Relaxed structures: GaAlN2

In GaAlN2, one Ga atom in 8 (site 1 of 2) was replaced by B, Zn or Ge. All runs used one cell of 32 atoms, in which the atoms and the lattice relaxed.

B substituting for Ga (site 1 of 2) in GaAlN2 (Cm), 1 in 8, relaxed in PBE (VASP):
32
Lattice="2.5845 -3.138 -4.7704 2.5845 3.138 -4.7704 8.9326 3.138 4.8087" pbc="T T T"
Al 6.562 -0.019 -6.745
Al 9.145 1.569 -6.398
Al 3.475 -0.04 -6.313
N 5.158 -0.195 -5.364
B 5.288 -1.569 -4.352
Ga 5.248 1.569 -4.358
Ga 11.003 3.138 -4.348
Ga 2.233 -1.569 -3.978
Ga 7.863 -0.03 -3.968
Ga 2.175 1.569 -3.96
Ga 7.863 3.168 -3.968
N 6.938 1.569 -3.413
N 12.719 3.149 -3.369
N 4.037 -1.569 -3.148
N 3.866 1.569 -3.013
N 9.586 3.155 -3.003
Al 3.977 0.019 -1.975
Al 9.692 1.569 -1.971
Al 9.752 4.707 -1.947
Al 6.609 1.569 -1.568
Al 0.89 0.04 -1.543
N 5.656 0.004 -1.105
N 11.381 1.569 -1.104
N 5.656 3.134 -1.105
N 11.468 4.707 -1.074
N 8.295 1.569 -0.71
N 8.285 4.707 -0.749
N 2.574 0.195 -0.593
Ga 8.418 3.138 0.422
N 4.103 1.569 1.22
N 10.134 3.127 1.402
N 7.001 3.121 1.767

Zn substituting for Ga (site 1 of 2) in GaAlN2 (Cm), 1 in 8, spin-polarized, relaxed in PBE (VASP):
32
Lattice="2.6043 -3.1689 -4.8453 2.6043 3.1689 -4.8453 9.0637 3.1689 4.918" pbc="T T T"
Al 6.624 -0.002 -6.834
Al 9.298 1.584 -6.418
N 5.16 0.041 -5.624
Zn 5.332 -1.584 -4.427
Ga 5.306 1.584 -4.429
Ga 11.138 3.169 -4.397
Ga 2.201 -1.584 -4.03
Ga 8.024 -0.004 -3.989
Ga 2.187 1.584 -4.035
Ga 8.024 3.173 -3.989
N 7.011 1.584 -3.452
N 12.844 3.169 -3.428
N 3.906 1.584 -3.051
N 3.873 -1.584 -3.013
N 9.746 3.166 -3.01
Al 4.02 0.002 -1.988
Al 9.847 1.584 -1.953
Al 9.832 4.753 -1.956
Al 6.691 1.584 -1.578
Al 12.519 3.174 -1.554
N 5.726 0.002 -1.097
N 11.557 1.584 -1.07
N 5.726 3.167 -1.097
N 11.543 4.753 -1.072
N 2.556 -0.041 -0.779
N 8.4 1.584 -0.708
N 8.401 4.753 -0.695
Ga 8.534 3.169 0.448
N 4.458 1.584 1.432
N 10.24 3.169 1.418
N 7.142 3.172 1.835
Al 9.915 3.163 3.292

Ge substituting for Ga (site 1 of 2) in GaAlN2 (Cm), 1 in 8, relaxed in PBE (VASP):
32
Lattice="2.6196 -3.1857 -4.848 2.6196 3.1857 -4.848 9.0843 3.1857 4.9034" pbc="T T T"
Al 6.657 -0.004 -6.839
Al 9.332 1.593 -6.429
N 5.196 -0.002 -5.593
Ge 5.318 -1.593 -4.442
Ga 5.337 1.593 -4.427
Ga 11.18 3.183 -4.417
Ga 2.18 -1.593 -4.028
Ga 8.069 0.01 -3.998
Ga 2.199 1.593 -4.03
Ga 8.069 3.176 -3.998
N 7.045 1.593 -3.462
N 12.893 3.181 -3.441
N 3.928 -1.593 -3.047
N 3.927 1.593 -3.047
N 9.782 3.185 -3.021
Al 4.037 0.004 -1.991
Al 9.883 1.593 -1.966
Al 9.875 4.779 -1.969
Al 6.722 1.593 -1.585
Al 12.549 3.193 -1.576
N 5.747 0.001 -1.113
N 11.603 1.593 -1.082
N 5.747 3.185 -1.113
N 11.591 4.779 -1.084
N 2.576 0.002 -0.745
N 8.433 1.593 -0.719
N 8.421 4.779 -0.729
Ga 8.56 3.188 0.431
N 4.405 1.593 1.371
N 10.273 3.19 1.407
N 7.162 3.186 1.827
Al 9.929 3.178 3.272
